Relaxed structures: RhPtNiAl3

Biaxial strain was applied to RhPtNiAl3 in the (0001) plane. Positive strain is tensile. The atoms and the rest of the lattice relaxed, so that the only stress is the imposed one.

RhPtNiAl3 (P3m1), relaxed in r2SCAN (our DFT code):
{"group": "P3m1", "cell": {"a": 4.203, "c": 5.183}, "sites": [["Al", "1a", 0, 0, 0.5122], ["Al", "1b", "1/3", "2/3", 0.1583], ["Al", "1c", "2/3", "1/3", 0.8264], ["Ni", "1b", "1/3", "2/3", 0.6724], ["Pt", "1c", "2/3", "1/3", 0.3334], ["Rh", "1a", 0, 0, 0.9973]]}

RhPtNiAl3 (P3m1), relaxed in BEEF-vdW (VASP):
{"group": "P3m1", "cell": {"a": 4.247, "c": 5.242}, "sites": [["Al", "1a", 0, 0, 0.5121], ["Al", "1b", "1/3", "2/3", 0.1585], ["Al", "1c", "2/3", "1/3", 0.8264], ["Ni", "1b", "1/3", "2/3", 0.6721], ["Pt", "1c", "2/3", "1/3", 0.3339], ["Rh", "1a", 0, 0, 0.9971]]}

RhPtNiAl3 (P3m1), -1.5% biaxial strain in the (0001) plane, relaxed in r2SCAN (our DFT code):
{"group": "P3m1", "cell": {"a": 4.14, "c": 5.244}, "sites": [["Al", "1a", 0, 0, 0.5141], ["Al", "1b", "1/3", "2/3", 0.1577], ["Al", "1c", "2/3", "1/3", 0.8246], ["Ni", "1b", "1/3", "2/3", 0.6739], ["Pt", "1c", "2/3", "1/3", 0.3332], ["Rh", "1a", 0, 0, 0.9964]]}

RhPtNiAl3 (P3m1), -1.5% biaxial strain in the (0001) plane, relaxed in PBEsol (our DFT code):
{"group": "P3m1", "cell": {"a": 4.134, "c": 5.237}, "sites": [["Al", "1a", 0, 0, 0.5143], ["Al", "1b", "1/3", "2/3", 0.1578], ["Al", "1c", "2/3", "1/3", 0.8244], ["Ni", "1b", "1/3", "2/3", 0.6736], ["Pt", "1c", "2/3", "1/3", 0.3326], ["Rh", "1a", 0, 0, 0.9973]]}

RhPtNiAl3 (P3m1), -1.5% biaxial strain in the (0001) plane, relaxed in BEEF-vdW (VASP):
{"group": "P3m1", "cell": {"a": 4.183, "c": 5.304}, "sites": [["Al", "1a", 0, 0, 0.5141], ["Al", "1b", "1/3", "2/3", 0.158], ["Al", "1c", "2/3", "1/3", 0.8245], ["Ni", "1b", "1/3", "2/3", 0.6736], ["Pt", "1c", "2/3", "1/3", 0.3337], ["Rh", "1a", 0, 0, 0.9961]]}

RhPtNiAl3 (P3m1), -3% biaxial strain in the (0001) plane, relaxed in r2SCAN (our DFT code):
{"group": "P3m1", "cell": {"a": 4.077, "c": 5.32}, "sites": [["Al", "1a", 0, 0, 0.5165], ["Al", "1b", "1/3", "2/3", 0.1568], ["Al", "1c", "2/3", "1/3", 0.8225], ["Ni", "1b", "1/3", "2/3", 0.6756], ["Pt", "1c", "2/3", "1/3", 0.3334], ["Rh", "1a", 0, 0, 0.9952]]}

RhPtNiAl3 (P3m1), -3% biaxial strain in the (0001) plane, relaxed in PBEsol (our DFT code):
{"group": "P3m1", "cell": {"a": 4.071, "c": 5.314}, "sites": [["Al", "1a", 0, 0, 0.5166], ["Al", "1b", "1/3", "2/3", 0.157], ["Al", "1c", "2/3", "1/3", 0.8224], ["Ni", "1b", "1/3", "2/3", 0.6754], ["Pt", "1c", "2/3", "1/3", 0.3328], ["Rh", "1a", 0, 0, 0.9959]]}

RhPtNiAl3 (P3m1), -3% biaxial strain in the (0001) plane, relaxed in BEEF-vdW (VASP):
{"group": "P3m1", "cell": {"a": 4.12, "c": 5.381}, "sites": [["Al", "1a", 0, 0, 0.5164], ["Al", "1b", "1/3", "2/3", 0.1572], ["Al", "1c", "2/3", "1/3", 0.8224], ["Ni", "1b", "1/3", "2/3", 0.6753], ["Pt", "1c", "2/3", "1/3", 0.3339], ["Rh", "1a", 0, 0, 0.9949]]}

RhPtNiAl3 (P3m1), -4.5% biaxial strain in the (0001) plane, relaxed in r2SCAN (our DFT code):
{"group": "P3m1", "cell": {"a": 4.014, "c": 5.417}, "sites": [["Al", "1a", 0, 0, 0.5194], ["Al", "1b", "1/3", "2/3", 0.1555], ["Al", "1c", "2/3", "1/3", 0.82], ["Ni", "1b", "1/3", "2/3", 0.6776], ["Pt", "1c", "2/3", "1/3", 0.3339], ["Rh", "1a", 0, 0, 0.9935]]}

RhPtNiAl3 (P3m1), -4.5% biaxial strain in the (0001) plane, relaxed in PBEsol (our DFT code):
{"group": "P3m1", "cell": {"a": 4.008, "c": 5.414}, "sites": [["Al", "1a", 0, 0, 0.5194], ["Al", "1b", "1/3", "2/3", 0.1558], ["Al", "1c", "2/3", "1/3", 0.8199], ["Ni", "1b", "1/3", "2/3", 0.6777], ["Pt", "1c", "2/3", "1/3", 0.3333], ["Rh", "1a", 0, 0, 0.994]]}

RhPtNiAl3 (P3m1), -4.5% biaxial strain in the (0001) plane, relaxed in BEEF-vdW (VASP):
{"group": "P3m1", "cell": {"a": 4.056, "c": 5.485}, "sites": [["Al", "1a", 0, 0, 0.5194], ["Al", "1b", "1/3", "2/3", 0.1558], ["Al", "1c", "2/3", "1/3", 0.8198], ["Ni", "1b", "1/3", "2/3", 0.6774], ["Pt", "1c", "2/3", "1/3", 0.3345], ["Rh", "1a", 0, 0, 0.9931]]}

RhPtNiAl3 (P3m1), -4.5% biaxial strain in the (0001) plane, other dimensions held, relaxed in r2SCAN (our DFT code):
{"group": "P3m1", "cell": {"a": 4.014, "c": 5.183}, "sites": [["Al", "1a", 0, 0, 0.5168], ["Al", "1b", "1/3", "2/3", 0.1569], ["Al", "1c", "2/3", "1/3", 0.8232], ["Ni", "1b", "1/3", "2/3", 0.6717], ["Pt", "1c", "2/3", "1/3", 0.3339], ["Rh", "1a", 0, 0, 0.9975]]}

RhPtNiAl3 (P3m1), -4.5% biaxial strain in the (0001) plane, other dimensions held, relaxed in PBEsol (our DFT code):
{"group": "P3m1", "cell": {"a": 4.008, "c": 5.174}, "sites": [["Al", "1a", 0, 0, 0.517], ["Al", "1b", "1/3", "2/3", 0.157], ["Al", "1c", "2/3", "1/3", 0.8231], ["Ni", "1b", "1/3", "2/3", 0.6713], ["Pt", "1c", "2/3", "1/3", 0.3335], ["Rh", "1a", 0, 0, 0.9982]]}

RhPtNiAl3 (P3m1), -4.5% biaxial strain in the (0001) plane, other dimensions held, relaxed in BEEF-vdW (VASP):
{"group": "P3m1", "cell": {"a": 4.056, "c": 5.242}, "sites": [["Al", "1a", 0, 0, 0.5166], ["Al", "1b", "1/3", "2/3", 0.1573], ["Al", "1c", "2/3", "1/3", 0.8231], ["Ni", "1b", "1/3", "2/3", 0.6716], ["Pt", "1c", "2/3", "1/3", 0.3341], ["Rh", "1a", 0, 0, 0.9973]]}
